Computed properties of ScAu2MnO4 (P-3m1)

ScAu2MnO4 was derived from ScAu2CrO4 (P-3m1; itself made from AuCrO2 by substitution) by replacing Cr by Mn.

Method
Structure relaxed by PBE in the program VASP. Relaxed separately: the machine-learned potential MACE-MPA-0.

Computing times, on virtual CPUs of a shared server
Method | k-points | Work | Runs | Total CPU time
PBE (VASP) | 13×13×3 | 4 cells of 8 atoms, relaxed | 43 | 4 h
r2SCAN (VASP) | 13×13×3 | 4 cells of 8 atoms, fixed geometry | 20 | 5.8 h
MACE-MPA-0 | n/a | 4 cells of 8 atoms, relaxed, some with phonons and elastic constants | 125 | 1.1 min
This crystal was computed as one of a series. A total includes any relaxation, mostly from another method's geometry, and further runs for band edges, spin states, other properties or references, whose cells and meshes can differ.

A machine-learned potential finds that this structure, once disturbed, distorts and gains at least 5 meV per atom. PBE often misses the gap of magnetic compounds like this one. The formation energy's elemental references include antiferromagnetic fcc Mn. The density of states is a broadened average over interpolated bands, and can be 20% or more from the value at the Fermi level itself. Bulk ScAu2MnO4 was computed with parallel spins. At its relaxed geometry under PBE, the lower of two antiparallel starts ends within 15 meV per magnetic atom, so the true order is left open.

Properties
Method | Formation energy (eV/atom) | Spin moment per atom (μB) | Volume per atom (Å³) | Density of states at E_F (states/eV per atom)
PBE | −1.632 | 0.50 | 13.50 | 0.20
MACE-MPA-0 | n/a | n/a | 13.81 | n/a

It has no band gap in PBE, and the states at the Fermi level are mainly Mn d and O p.

Stability
At 0 K, MACE-MPA-0 finds it unstable, with imaginary vibration at the zone centre (down to 69i cm⁻¹).

Structure
The crystal is trigonal (P-3m1). Its primitive cell in JSON:
{"lattice_angstrom": [[3.1963, 0.0, 0.0], [-1.5981, 2.768, 0.0], [0.0, 0.0, 12.2112]], "species": ["O", "O", "O", "O", "Sc", "Mn", "Au", "Au"], "fractional": [[0.3333, 0.6667, 0.4231], [0.3333, 0.6667, 0.0849], [0.6667, 0.3333, 0.5769], [0.6667, 0.3333, 0.9151], [0.0, 0.0, 0.0], [0.0, 0.0, 0.5], [0.6667, 0.3333, 0.7454], [0.3333, 0.6667, 0.2546]]}